Relaxed structures: Ba4Al

In Ba4Al, a fraction x of the Al atoms was replaced by Zn. Every composition used one cell of 15 atoms with 3 of these sites, and the atoms and the lattice relaxed.

Ba4Al (I4/m), relaxed in HSE06:
{"group": "I4/m", "cell": {"a": 11.111, "c": 4.29}, "sites": [["Al", "2a", 0, 0, 0], ["Ba", "8h", 0.0617, 0.246, 0.5]]}

Ba4Al (I4/m), relaxed in HSE12s:
{"group": "I4/m", "cell": {"a": 11.123, "c": 4.299}, "sites": [["Al", "2a", 0, 0, 0], ["Ba", "8h", 0.0624, 0.2462, 0.5]]}

Ba12Al2Zn (I4/m), relaxed in PBEsol:
{"group": "I4/m", "cell": {"a": 10.612, "c": 12.546}, "sites": [["Al", "4e", 0, 0, 0.3302], ["Ba", "8h", 0.0647, 0.2495, 0.5], ["Ba", "16i", 0.0677, 0.2499, 0.1656], ["Zn", "2a", 0, 0, 0]]}

Ba12Al2Zn (I4/m), relaxed in HSE06:
{"group": "I4/m", "cell": {"a": 11.093, "c": 12.901}, "sites": [["Al", "4e", 0, 0, 0.3285], ["Ba", "8h", 0.0599, 0.245, 0.5], ["Ba", "16i", 0.0634, 0.2471, 0.1668], ["Zn", "2a", 0, 0, 0]]}

Ba12Al2Zn (I4/m), relaxed in HSE12s:
{"group": "I4/m", "cell": {"a": 11.106, "c": 12.934}, "sites": [["Al", "4e", 0, 0, 0.3286], ["Ba", "8h", 0.0608, 0.2451, 0.5], ["Ba", "16i", 0.0639, 0.2476, 0.167], ["Zn", "2a", 0, 0, 0]]}

Ba12AlZn2 (I4/m), relaxed in PBEsol:
{"group": "I4/m", "cell": {"a": 10.605, "c": 12.448}, "sites": [["Al", "2a", 0, 0, 0], ["Ba", "8h", 0.0689, 0.2497, 0.5], ["Ba", "16i", 0.0655, 0.2498, 0.1676], ["Zn", "4e", 0, 0, 0.3342]]}

Ba12AlZn2 (I4/m), relaxed in HSE06:
{"group": "I4/m", "cell": {"a": 11.087, "c": 12.879}, "sites": [["Al", "2a", 0, 0, 0], ["Ba", "8h", 0.0646, 0.2486, 0.5], ["Ba", "16i", 0.0617, 0.2469, 0.1662], ["Zn", "4e", 0, 0, 0.3361]]}

Ba12AlZn2 (I4/m), relaxed in HSE12s:
{"group": "I4/m", "cell": {"a": 11.104, "c": 12.923}, "sites": [["Al", "2a", 0, 0, 0], ["Ba", "8h", 0.0652, 0.2495, 0.5], ["Ba", "16i", 0.0626, 0.2473, 0.166], ["Zn", "4e", 0, 0, 0.3358]]}

Ba4Zn (I4/m), relaxed in PBEsol:
{"group": "I4/m", "cell": {"a": 10.58, "c": 4.118}, "sites": [["Ba", "8h", 0.0665, 0.2497, 0.5], ["Zn", "2a", 0, 0, 0]]}

Ba4Zn (I4/m), relaxed in HSE06:
{"group": "I4/m", "cell": {"a": 11.078, "c": 4.28}, "sites": [["Ba", "8h", 0.0628, 0.2486, 0.5], ["Zn", "2a", 0, 0, 0]]}

Ba4Zn (I4/m), relaxed in HSE12s:
{"group": "I4/m", "cell": {"a": 11.099, "c": 4.3}, "sites": [["Ba", "8h", 0.0638, 0.2493, 0.5], ["Zn", "2a", 0, 0, 0]]}
